Relaxed structures: Ir2Cu2Ni

In Ir2Cu2Ni, every Cu atom was replaced by Ag, Pt or Au. Each began in the structure of Ir2Cu2Ni, and the atoms and the lattice relaxed within its symmetry.

Ir2Cu2Ni (R-3m), spin-polarized, relaxed in r2SCAN (our DFT code):
{"group": "R-3m", "cell": {"a": 2.65, "c": 31.276}, "sites": [["Cu", "6c", 0, 0, 0.3957], ["Ir", "6c", 0, 0, 0.202], ["Ni", "3a", 0, 0, 0]]}

Ir2Cu2Ni (R-3m), spin-polarized, relaxed in PBEsol (our DFT code):
{"group": "R-3m", "cell": {"a": 2.641, "c": 31.119}, "sites": [["Cu", "6c", 0, 0, 0.3956], ["Ir", "6c", 0, 0, 0.202], ["Ni", "3a", 0, 0, 0]]}

Ir2Cu2Ni (R-3m), spin-polarized, relaxed in optPBE-vdW (VASP):
{"group": "R-3m", "cell": {"a": 2.689, "c": 31.746}, "sites": [["Cu", "6c", 0, 0, 0.3957], ["Ir", "6c", 0, 0, 0.2019], ["Ni", "3a", 0, 0, 0]]}

Ir2Cu2Ni (R-3m), spin-polarized, relaxed in HSE06 (our DFT code):
{"group": "R-3m", "cell": {"a": 2.653, "c": 31.962}, "sites": [["Cu", "6c", 0, 0, 0.3974], ["Ir", "6c", 0, 0, 0.2008], ["Ni", "3a", 0, 0, 0]]}

Ir2NiAg2 (R-3m), spin-polarized, relaxed in PBEsol (our DFT code):
{"group": "R-3m", "cell": {"a": 2.72, "c": 33.549}, "sites": [["Ag", "6c", 0, 0, 0.397], ["Ir", "6c", 0, 0, 0.1983], ["Ni", "3a", 0, 0, 0]]}

Ir2NiAg2 (R-3m), spin-polarized, relaxed in optPBE-vdW (VASP):
{"group": "R-3m", "cell": {"a": 2.77, "c": 34.325}, "sites": [["Ag", "6c", 0, 0, 0.3972], ["Ir", "6c", 0, 0, 0.1981], ["Ni", "3a", 0, 0, 0]]}

Ir2NiPt2 (R-3m), spin-polarized, relaxed in PBEsol (our DFT code):
{"group": "R-3m", "cell": {"a": 2.716, "c": 32.457}, "sites": [["Ir", "6c", 0, 0, 0.1997], ["Ni", "3a", 0, 0, 0], ["Pt", "6c", 0, 0, 0.3967]]}

Ir2NiPt2 (R-3m), spin-polarized, relaxed in optPBE-vdW (VASP):
{"group": "R-3m", "cell": {"a": 2.764, "c": 33.011}, "sites": [["Ir", "6c", 0, 0, 0.1996], ["Ni", "3a", 0, 0, 0], ["Pt", "6c", 0, 0, 0.3967]]}

Ir2NiAu2 (R-3m), spin-polarized, relaxed in PBEsol (our DFT code):
{"group": "R-3m", "cell": {"a": 2.76, "c": 33.091}, "sites": [["Au", "6c", 0, 0, 0.3966], ["Ir", "6c", 0, 0, 0.1984], ["Ni", "3a", 0, 0, 0]]}

Ir2NiAu2 (R-3m), spin-polarized, relaxed in optPBE-vdW (VASP):
{"group": "R-3m", "cell": {"a": 2.812, "c": 33.757}, "sites": [["Au", "6c", 0, 0, 0.3967], ["Ir", "6c", 0, 0, 0.1981], ["Ni", "3a", 0, 0, 0]]}

Ir2NiAu2 (R-3m), spin-polarized, relaxed in HSE06 (our DFT code):
{"group": "R-3m", "cell": {"a": 2.78, "c": 33.589}, "sites": [["Au", "6c", 0, 0, 0.3976], ["Ir", "6c", 0, 0, 0.1975], ["Ni", "3a", 0, 0, 0]]}

Ir2NiAu2 (R-3m), held on the lattice of Ir2Cu2Ni, relaxed in r2SCAN (our DFT code):
{"group": "R-3m", "cell": {"a": 2.65, "c": 31.276}, "sites": [["Au", "6c", 0, 0, 0.3956], ["Ir", "6c", 0, 0, 0.1996], ["Ni", "3a", 0, 0, 0]]}

Ir2NiAu2 (R-3m), held on the lattice of Ir2Cu2Ni, relaxed in PBEsol (our DFT code):
{"group": "R-3m", "cell": {"a": 2.641, "c": 31.121}, "sites": [["Au", "6c", 0, 0, 0.3957], ["Ir", "6c", 0, 0, 0.1997], ["Ni", "3a", 0, 0, 0]]}

Ir2NiAu2 (R-3m), held on the lattice of Ir2Cu2Ni, relaxed in optPBE-vdW (VASP):
{"group": "R-3m", "cell": {"a": 2.689, "c": 31.745}, "sites": [["Au", "6c", 0, 0, 0.3957], ["Ir", "6c", 0, 0, 0.1996], ["Ni", "3a", 0, 0, 0]]}
